Relaxed structures: Hf3TiO8

In Hf3TiO8, one Hf atom in 12 (site 3 of 3) was replaced by Zr, Nb or La. All runs used one cell of 48 atoms, in which the atoms and the lattice relaxed.

Hf3TiO8 (Pm), relaxed in PBE0:
{"group": "Pm", "cell": {"a": 5.522, "b": 3.298, "c": 6.394, "beta": 94.23}, "sites": [["Hf", "1a", 0.2366, 0, 0.1037], ["Hf", "1a", 0.7584, 0, 0.3949], ["Hf", "1b", 0.2575, 0.5, 0.6146], ["O", "1a", 0.0219, 0, 0.6317], ["O", "1a", 0.3798, 0, 0.4159], ["O", "1a", 0.4517, 0, 0.8424], ["O", "1a", 0.8425, 0, 0.057], ["O", "1b", 0.0152, 0.5, 0.3281], ["O", "1b", 0.1081, 0.5, 0.9252], ["O", "1b", 0.5313, 0.5, 0.1581], ["O", "1b", 0.6631, 0.5, 0.6127], ["Ti", "1b", 0.734, 0.5, 0.9156]]}

Zr substituting for Hf (site 3 of 3) in Hf3TiO8 (Pm), 1 in 12, relaxed in HSE06:
48
Lattice="-5.2789 0 6.1884 5.5169 -6.6002 0.2032 5.5169 6.6002 0.2032" pbc="T T T"
O 0.88 -0.002 0.399
O 6.4 -3.299 0.599
O 6.4 -0.001 0.599
O 6.397 3.302 0.603
Hf 4.235 -3.304 0.815
Hf 4.235 0.003 0.815
Hf 4.233 3.296 0.815
Hf 9.75 0.004 1.018
O 2.628 -1.65 1.092
O 2.623 1.65 1.109
O 8.143 -1.65 1.305
O 8.14 1.65 1.312
O 0.008 -1.65 2.097
O -0.005 1.653 2.096
O 5.52 -1.65 2.303
O 5.512 1.647 2.299
Hf 1.426 -3.302 2.575
O -1.997 0.004 2.576
Hf 1.426 0.002 2.575
Hf 1.426 3.299 2.573
O 3.521 -3.295 2.782
O 3.521 -0.005 2.782
Hf 6.943 0.001 2.777
O 3.52 3.296 2.779
Zr -1.271 -1.65 3.874
Hf -1.277 1.653 3.876
O 2.002 -4.947 3.98
O 0.027 -3.304 4.033
O 2.004 -1.65 3.992
O 0.027 0.004 4.033
O 2.002 1.647 3.98
O 0.03 3.302 4.035
O 2.007 4.95 3.994
Hf 4.244 -1.65 4.077
Hf 4.24 1.647 4.08
O 5.547 -0.002 4.238
O -2.295 0.028 5.294
O 3.227 -3.31 5.495
O 3.227 0.01 5.495
O 3.222 3.272 5.497
O -0.371 -4.951 5.891
Ti 1.691 -4.954 5.905
O -0.38 -1.65 5.895
Ti 1.683 -1.65 5.912
O -0.371 1.651 5.891
Ti 1.691 1.654 5.905
O -0.381 4.95 5.894
Ti 1.676 4.95 5.911

Zr substituting for Hf (site 3 of 3) in Hf3TiO8 (Pm), 1 in 12, relaxed in PBEsol:
48
Lattice="-5.2939 0 6.2094 5.5005 -6.5527 0.1765 5.5005 6.5527 0.1765" pbc="T T T"
O 0.874 0 0.399
O 6.378 -3.278 0.575
O 6.378 0.001 0.575
O 6.374 3.276 0.575
Hf 4.224 -3.276 0.826
Hf 4.224 0 0.826
Hf 4.222 3.275 0.823
Hf 9.723 0.002 1
O 2.615 -1.638 1.104
O 2.612 1.635 1.106
O 8.115 -1.638 1.286
O 8.113 1.642 1.282
O -0.031 -1.638 2.079
O -0.041 1.642 2.081
O 5.46 -1.638 2.259
O 5.46 1.635 2.258
Hf 1.424 -3.277 2.545
Hf 1.424 0 2.545
Hf 1.424 3.276 2.546
O -1.991 0.009 2.605
Hf 6.924 0 2.722
O 3.509 -3.275 2.786
O 3.509 -0.002 2.786
O 3.509 3.267 2.781
O 1.993 -4.915 3.936
Zr -1.288 -1.638 3.893
O 1.989 -1.638 3.937
Hf -1.289 1.641 3.89
O 1.993 1.638 3.936
O 1.987 4.915 3.933
O 0.043 -3.285 4.047
O 0.043 0.008 4.047
O 0.042 3.277 4.048
Hf 4.212 -1.638 4.068
Hf 4.211 1.635 4.067
O 5.543 0 4.225
O -2.329 0.002 5.304
O 3.175 -3.274 5.478
O 3.175 -0.002 5.478
O 3.172 3.274 5.48
O -0.424 -4.914 5.89
Ti 1.638 -4.916 5.859
O -0.416 -1.638 5.896
Ti 1.642 -1.638 5.863
O -0.424 1.638 5.89
Ti 1.638 1.64 5.859
O -0.424 4.915 5.891
Ti 1.637 4.915 5.861

Zr substituting for Hf (site 3 of 3) in Hf3TiO8 (Pm), 1 in 12, relaxed in r2SCAN:
48
Lattice="-5.2961 0 6.2083 5.5224 -6.6029 0.1932 5.5224 6.6029 0.1932" pbc="T T T"
O 0.874 0 0.402
O 6.402 -3.302 0.595
O 6.402 0.001 0.595
O 6.397 3.302 0.595
Hf 4.238 -3.302 0.819
Hf 4.238 0.001 0.819
Hf 4.236 3.299 0.816
Hf 9.758 0.002 1.009
O 2.628 -1.651 1.104
O 2.624 1.647 1.108
O 8.15 -1.651 1.304
O 8.146 1.655 1.302
O -0.003 -1.651 2.096
O -0.016 1.655 2.098
O 5.508 -1.651 2.294
O 5.507 1.646 2.292
Hf 1.429 -3.303 2.568
O -1.998 0.01 2.588
Hf 1.429 0.001 2.568
Hf 1.428 3.301 2.57
O 3.525 -3.299 2.787
O 3.525 -0.003 2.787
Hf 6.95 0.001 2.763
O 3.525 3.291 2.781
Zr -1.279 -1.651 3.888
Hf -1.282 1.654 3.886
O 2.008 -4.952 3.967
O 0.039 -3.311 4.048
O 2.005 -1.651 3.971
O 0.039 0.01 4.048
O 2.008 1.651 3.967
O 0.036 3.302 4.05
O 2.002 4.952 3.969
Hf 4.242 -1.651 4.08
Hf 4.241 1.647 4.079
O 5.559 0 4.243
O -2.31 0.009 5.307
O 3.216 -3.302 5.497
O 3.216 0.001 5.497
O 3.212 3.293 5.5
O -0.402 -4.952 5.903
Ti 1.67 -4.955 5.899
O -0.396 -1.651 5.91
Ti 1.672 -1.651 5.903
O -0.402 1.651 5.903
Ti 1.67 1.653 5.899
O -0.404 4.952 5.904
Ti 1.665 4.952 5.902

Zr substituting for Hf (site 3 of 3) in Hf3TiO8 (Pm), 1 in 12, relaxed in PBE0:
48
Lattice="-5.2801 0 6.1859 5.5207 -6.6015 0.2052 5.5207 6.6015 0.2052" pbc="T T T"
O 0.882 -0.004 0.397
O 6.405 -3.298 0.599
O 6.405 -0.003 0.599
O 6.403 3.305 0.603
Hf 4.24 -3.309 0.817
Hf 4.24 0.008 0.817
Hf 4.238 3.293 0.818
Hf 9.759 0.008 1.023
O 2.63 -1.65 1.084
O 2.621 1.651 1.122
O 8.148 -1.65 1.301
O 8.142 1.65 1.327
O 0.012 -1.65 2.095
O -0.011 1.653 2.091
O 5.528 -1.65 2.304
O 5.51 1.648 2.296
Hf 1.428 -3.305 2.574
O -1.998 -0.001 2.577
Hf 1.428 0.004 2.574
Hf 1.428 3.297 2.573
O 3.523 -3.29 2.783
O 3.523 -0.011 2.783
Hf 6.949 0.003 2.778
O 3.523 3.302 2.782
Zr -1.267 -1.65 3.87
Hf -1.279 1.653 3.881
O 1.999 -4.948 3.971
O 0.028 -3.302 4.031
O 2.01 -1.65 4.004
O 0.028 0.001 4.031
O 1.999 1.647 3.971
O 0.03 3.304 4.033
O 2.012 4.951 4.008
Hf 4.251 -1.65 4.075
Hf 4.242 1.647 4.086
O 5.551 -0.004 4.238
O -2.292 0.061 5.293
O 3.233 -3.339 5.496
O 3.233 0.039 5.496
O 3.229 3.24 5.498
O -0.357 -4.953 5.891
Ti 1.705 -4.955 5.902
O -0.387 -1.65 5.895
Ti 1.677 -1.65 5.916
O -0.357 1.652 5.891
Ti 1.705 1.654 5.902
O -0.389 4.951 5.894
Ti 1.669 4.951 5.916

Nb substituting for Hf (site 3 of 3) in Hf3TiO8 (Pm), 1 in 12, spin-polarized, relaxed in HSE06:
48
Lattice="-5.286 0 6.1894 5.5244 -6.5648 0.2032 5.5244 6.5648 0.2032" pbc="T T T"
O 0.895 0.006 0.374
O 6.42 3.277 0.577
O 6.399 -3.29 0.68
O 6.399 0.008 0.68
Hf 4.25 -3.256 0.809
Hf 4.25 -0.027 0.809
Hf 4.267 3.283 0.843
Hf 9.792 0 1.046
O 2.64 1.617 1.113
O 2.584 -1.641 1.153
O 8.263 -1.641 1.307
O 8.165 1.665 1.316
O -0.1 -1.641 2.077
O -0.016 1.568 2.118
O 5.492 -1.641 2.292
O 5.509 1.714 2.321
Hf 1.457 -3.256 2.555
O -2.011 -0.018 2.622
Hf 1.457 -0.026 2.555
Hf 1.416 3.262 2.586
O 3.552 -3.314 2.782
O 3.552 0.031 2.782
Hf 6.94 0.02 2.789
O 3.513 3.301 2.825
Nb -1.29 -1.641 3.906
O 2.042 -1.641 3.868
Hf -1.292 1.631 3.882
O 2.027 4.924 3.94
O 1.973 -4.9 3.987
O -0.013 -3.173 4.022
O -0.013 -0.109 4.022
O 1.973 1.617 3.987
O 0.019 3.28 4.027
Hf 4.239 -1.641 4.056
Hf 4.232 1.651 4.085
O 5.544 0.003 4.23
O -2.279 -0.126 5.255
O 3.221 -3.382 5.509
O 3.221 0.1 5.509
O 3.245 3.408 5.458
O -0.375 -4.886 5.876
Ti 1.678 -4.842 5.938
O -0.437 -1.641 5.853
Ti 1.84 -1.641 5.91
O -0.375 1.603 5.876
Ti 1.678 1.559 5.938
O -0.385 4.924 5.865
Ti 1.701 4.924 5.884

Nb substituting for Hf (site 3 of 3) in Hf3TiO8 (Pm), 1 in 12, spin-polarized, relaxed in PBEsol:
48
Lattice="-5.2942 0 6.2184 5.5038 -6.5036 0.1794 5.5038 6.5036 0.1794" pbc="T T T"
O 0.886 0.004 0.406
O 6.376 -3.241 0.634
O 6.376 -0.011 0.634
O 6.39 3.248 0.585
Hf 4.236 -3.237 0.827
Hf 4.236 -0.014 0.827
Hf 4.243 3.251 0.842
Hf 9.746 0.001 1.022
O 2.598 -1.626 1.141
O 2.643 1.63 1.117
O 8.177 -1.626 1.286
O 8.147 1.621 1.296
O -0.113 -1.626 2.085
O -0.054 1.585 2.099
O 5.443 -1.626 2.261
O 5.45 1.666 2.278
Hf 1.443 -3.236 2.542
Hf 1.443 -0.015 2.542
O -1.997 -0.029 2.644
Hf 1.418 3.241 2.554
Hf 6.921 0.011 2.734
O 3.529 -3.265 2.793
O 3.529 0.013 2.793
O 3.507 3.281 2.823
O 1.971 -4.854 3.931
Nb -1.309 -1.626 3.909
O 2 -1.626 3.889
Hf -1.302 1.624 3.898
O 1.971 1.602 3.931
O 2.025 4.878 3.915
O -0.009 -3.166 4.033
O -0.009 -0.086 4.033
Hf 4.206 -1.626 4.074
Hf 4.202 1.627 4.078
O 0.044 3.255 4.05
O 5.548 -0.003 4.23
O -2.315 -0.081 5.287
O 3.174 -3.268 5.491
O 3.174 0.016 5.491
O 3.189 3.333 5.466
O -0.424 -4.854 5.88
Ti 1.65 -4.834 5.888
O -0.442 -1.626 5.855
Ti 1.734 -1.626 5.876
O -0.424 1.602 5.88
Ti 1.65 1.583 5.888
O -0.416 4.878 5.891
Ti 1.654 4.878 5.866

Nb substituting for Hf (site 3 of 3) in Hf3TiO8 (Pm), 1 in 12, spin-polarized, relaxed in r2SCAN:
48
Lattice="-5.3026 0 6.2214 5.5245 -6.5557 0.1896 5.5245 6.5557 0.1896" pbc="T T T"
O 0.888 0.005 0.394
O 6.413 3.273 0.584
O 6.396 -3.272 0.664
O 6.396 -0.006 0.664
Hf 4.248 -3.259 0.813
Hf 4.248 -0.019 0.813
Hf 4.26 3.276 0.84
Hf 9.784 0.002 1.03
O 2.598 -1.639 1.144
O 2.65 1.634 1.116
O 8.235 -1.639 1.293
O 8.175 1.644 1.305
O -0.103 -1.639 2.089
O -0.035 1.582 2.117
O 5.483 -1.639 2.291
O 5.49 1.696 2.307
Hf 1.453 -3.258 2.557
O -2.009 -0.024 2.637
Hf 1.453 -0.02 2.557
Hf 1.416 3.262 2.58
O 3.547 -3.298 2.789
O 3.547 0.02 2.789
Hf 6.941 0.016 2.77
O 3.515 3.302 2.826
Nb -1.301 -1.639 3.915
O 2.024 -1.639 3.885
Hf -1.299 1.633 3.896
O 2.027 4.917 3.939
O 1.979 -4.891 3.96
O -0.008 -3.186 4.039
O -0.008 -0.092 4.039
O 1.979 1.613 3.96
Hf 4.231 -1.639 4.071
Hf 4.225 1.645 4.086
O 0.031 3.276 4.051
O 5.555 0.002 4.241
O -2.303 -0.092 5.285
O 3.201 -3.326 5.511
O 3.201 0.048 5.511
O 3.222 3.37 5.475
O -0.408 -4.887 5.893
Ti 1.663 -4.849 5.924
O -0.443 -1.639 5.869
Ti 1.788 -1.639 5.911
O -0.408 1.609 5.893
Ti 1.663 1.571 5.924
O -0.407 4.917 5.894
Ti 1.671 4.917 5.893

Nb substituting for Hf (site 3 of 3) in Hf3TiO8 (Pm), 1 in 12, spin-polarized, relaxed in PBE0:
48
Lattice="-5.2883 0 6.1902 5.5255 -6.5654 0.2022 5.5255 6.5654 0.2022" pbc="T T T"
O 0.896 0.005 0.373
O 6.421 3.277 0.575
O 6.4 -3.291 0.677
O 6.4 0.008 0.677
Hf 4.251 -3.256 0.808
Hf 4.251 -0.026 0.808
Hf 4.268 3.284 0.843
Hf 9.794 -0.001 1.045
O 2.64 1.618 1.113
O 2.585 -1.641 1.151
O 8.263 -1.641 1.309
O 8.165 1.665 1.315
O -0.101 -1.641 2.076
O -0.017 1.568 2.117
O 5.492 -1.641 2.29
O 5.508 1.715 2.319
Hf 1.457 -3.256 2.555
O -2.012 -0.018 2.624
Hf 1.457 -0.026 2.555
Hf 1.416 3.263 2.585
O 3.552 -3.314 2.782
O 3.552 0.032 2.782
Hf 6.942 0.02 2.788
O 3.514 3.301 2.826
Nb -1.289 -1.641 3.907
O 2.041 -1.641 3.864
Hf -1.293 1.632 3.882
O 2.028 4.924 3.94
O 1.972 -4.9 3.986
O -0.013 -3.173 4.022
O -0.013 -0.11 4.022
O 1.972 1.617 3.986
O 0.02 3.28 4.027
Hf 4.239 -1.641 4.055
Hf 4.232 1.651 4.084
O 5.545 0.002 4.23
O -2.282 -0.123 5.256
O 3.22 -3.379 5.509
O 3.22 0.096 5.509
O 3.244 3.406 5.458
O -0.377 -4.887 5.876
Ti 1.677 -4.844 5.937
O -0.44 -1.641 5.852
Ti 1.84 -1.641 5.908
O -0.377 1.605 5.876
Ti 1.677 1.561 5.937
O -0.385 4.924 5.865
Ti 1.7 4.924 5.883

La substituting for Hf (site 3 of 3) in Hf3TiO8 (Pm), 1 in 12, spin-polarized, relaxed in HSE06:
48
Lattice="-5.2021 0.1087 6.1657 5.6522 -7.1179 0.2623 5.4514 6.9614 0.3379" pbc="T T T"
O 0.767 -0.041 0.406
O 2.785 -1.777 0.53
Hf 4.208 -0.078 0.736
Hf 4.184 3.207 0.749
Hf 4.355 -3.671 0.761
O 6.612 -3.574 0.802
O 6.342 -0.013 0.81
O 6.3 3.472 0.77
Hf 9.712 -0.087 1.041
O 2.667 1.495 1.138
O 8.129 -1.513 1.599
O 8.086 1.709 1.57
O 0.06 1.983 2.166
O 0.753 -1.717 2.36
Hf 1.495 0.192 2.45
O 5.775 -1.81 2.525
O -1.814 0.191 2.459
O 5.525 1.651 2.467
Hf 1.475 -3.681 2.558
O 3.547 -3.351 2.688
O 3.474 -0.289 2.716
O 3.44 3.451 2.654
Hf 1.312 3.615 2.705
Hf 7.009 -0.028 2.905
Hf -1.261 1.818 3.849
O 2.143 -5.359 3.932
La -1.197 -1.748 3.865
O 0.152 -3.657 4.021
O 1.967 1.788 3.987
Hf 4.374 -1.815 4.102
O 0.312 0.276 4.088
O -0.131 3.592 4.13
Hf 4.338 1.693 4.226
O 1.856 5.259 4.318
O 5.492 -0.076 4.367
O 2.394 -1.845 4.713
O -2.135 0.395 5.185
O 3.396 -4.056 5.58
O 3.264 0.434 5.645
O 3.345 3.071 5.602
Ti 1.999 -5.296 5.922
O -0.163 1.755 5.939
O -0.06 -5.23 5.953
O -0.172 -1.767 6.06
Ti 1.862 1.761 6.06
O -0.645 5.262 6.083
Ti 1.481 5.305 6.146
Ti 1.725 -1.668 6.321

La substituting for Hf (site 3 of 3) in Hf3TiO8 (Pm), 1 in 12, spin-polarized, relaxed in PBEsol:
48
Lattice="-5.2411 0.1532 6.1548 5.6485 -7.0091 0.1693 5.4408 6.8544 0.3463" pbc="T T T"
O 0.768 0.005 0.445
O 2.82 -1.837 0.584
O 6.616 -3.514 0.691
O 6.316 3.414 0.672
Hf 4.382 -3.605 0.769
Hf 4.22 -0.098 0.793
O 6.362 0.015 0.764
Hf 4.212 3.142 0.761
Hf 9.689 -0.075 0.998
O 2.669 1.526 1.149
O 8.099 1.711 1.488
O 8.083 -1.571 1.575
O 0.013 1.987 2.139
O 0.701 -1.694 2.245
O 5.439 1.649 2.34
O 5.644 -1.765 2.405
Hf 1.494 -3.603 2.452
O -1.903 0.208 2.466
Hf 1.437 0.249 2.521
O 3.543 -3.346 2.701
O 3.434 -0.246 2.732
O 3.485 3.428 2.657
Hf 1.35 3.616 2.682
Hf 6.978 -0.042 2.857
O 2.102 -5.263 3.846
La -1.195 -1.694 3.84
O 0.175 -3.609 3.942
Hf -1.28 1.802 3.866
O 2.039 1.842 3.917
O 0.139 0.217 4.027
Hf 4.324 -1.805 4.076
Hf 4.26 1.685 4.132
O -0.08 3.55 4.134
O 1.822 5.257 4.247
O 5.459 -0.058 4.301
O 2.287 -1.783 4.529
O -2.253 0.384 5.242
O 3.388 -3.886 5.46
O 3.198 0.388 5.581
O 3.35 3.092 5.551
Ti 1.937 -5.129 5.824
O -0.122 -5.107 5.856
O -0.233 1.73 5.859
Ti 1.812 1.811 5.928
O -0.199 -1.682 5.995
O -0.689 5.239 6.096
Ti 1.479 5.347 6.13
Ti 1.701 -1.549 6.186

La substituting for Hf (site 3 of 3) in Hf3TiO8 (Pm), 1 in 12, spin-polarized, relaxed in r2SCAN:
48
Lattice="-5.2354 0.143 6.1744 5.6748 -7.0945 0.2111 5.4488 6.9219 0.3462" pbc="T T T"
O 0.776 -0.024 0.404
O 2.811 -1.816 0.545
O 6.641 -3.56 0.733
O 6.31 3.45 0.74
Hf 4.385 -3.663 0.765
Hf 4.226 -0.097 0.756
O 6.36 -0.011 0.8
Hf 4.199 3.168 0.764
Hf 9.728 -0.111 1.016
O 2.674 1.504 1.135
O 8.091 1.703 1.547
O 8.12 -1.553 1.605
O 0.033 2.016 2.155
O 0.735 -1.699 2.309
O 5.481 1.653 2.419
Hf 1.483 -3.647 2.523
O 5.716 -1.802 2.469
O -1.829 0.212 2.463
Hf 1.485 0.215 2.458
O 3.555 -3.366 2.7
O 3.455 -0.284 2.72
O 3.444 3.436 2.666
Hf 1.317 3.642 2.695
Hf 7.012 -0.046 2.895
O 2.138 -5.337 3.896
La -1.195 -1.722 3.86
Hf -1.272 1.83 3.864
O 0.167 -3.646 3.994
O 1.996 1.819 3.956
Hf 4.356 -1.827 4.095
O 0.271 0.277 4.065
O -0.105 3.594 4.149
Hf 4.316 1.688 4.204
O 5.48 -0.076 4.344
O 1.835 5.297 4.28
O 2.346 -1.832 4.624
O -2.162 0.394 5.208
O 3.415 -3.988 5.525
O 3.229 0.4 5.635
O 3.34 3.086 5.589
O -0.1 -5.187 5.926
Ti 1.977 -5.223 5.873
O -0.196 1.758 5.917
O -0.182 -1.729 6.04
Ti 1.835 1.794 6.035
O -0.693 5.263 6.109
Ti 1.472 5.335 6.147
Ti 1.723 -1.604 6.262

La substituting for Hf (site 3 of 3) in Hf3TiO8 (Pm), 1 in 12, spin-polarized, relaxed in PBE0:
48
Lattice="-5.2042 0.1066 6.1664 5.6516 -7.1141 0.2622 5.4536 6.9598 0.3356" pbc="T T T"
O 0.768 -0.04 0.404
O 2.786 -1.776 0.533
Hf 4.211 -0.076 0.737
Hf 4.185 3.21 0.748
Hf 4.353 -3.666 0.76
O 6.611 -3.572 0.8
O 6.345 -0.013 0.806
O 6.302 3.471 0.768
Hf 9.714 -0.083 1.04
O 2.666 1.497 1.136
O 8.13 -1.514 1.596
O 8.089 1.71 1.566
O 0.061 1.978 2.165
O 0.748 -1.716 2.358
O 5.773 -1.808 2.523
O -1.816 0.19 2.46
Hf 1.494 0.192 2.45
O 5.528 1.648 2.464
Hf 1.475 -3.679 2.559
O 3.547 -3.35 2.689
O 3.475 -0.284 2.719
O 3.442 3.448 2.653
Hf 1.313 3.611 2.704
Hf 7.009 -0.026 2.904
Hf -1.263 1.816 3.849
O 2.142 -5.357 3.933
La -1.199 -1.749 3.865
O 0.15 -3.658 4.021
O 1.963 1.786 3.987
Hf 4.373 -1.813 4.102
O 0.313 0.274 4.091
O -0.13 3.59 4.128
Hf 4.337 1.691 4.222
O 1.856 5.256 4.318
O 5.494 -0.076 4.367
O 2.39 -1.844 4.709
O -2.136 0.393 5.187
O 3.394 -4.052 5.579
O 3.264 0.432 5.643
O 3.344 3.07 5.599
Ti 1.996 -5.294 5.922
O -0.165 1.754 5.939
O -0.062 -5.228 5.953
O -0.173 -1.767 6.058
Ti 1.86 1.761 6.058
O -0.644 5.26 6.081
Ti 1.483 5.302 6.146
Ti 1.724 -1.669 6.318
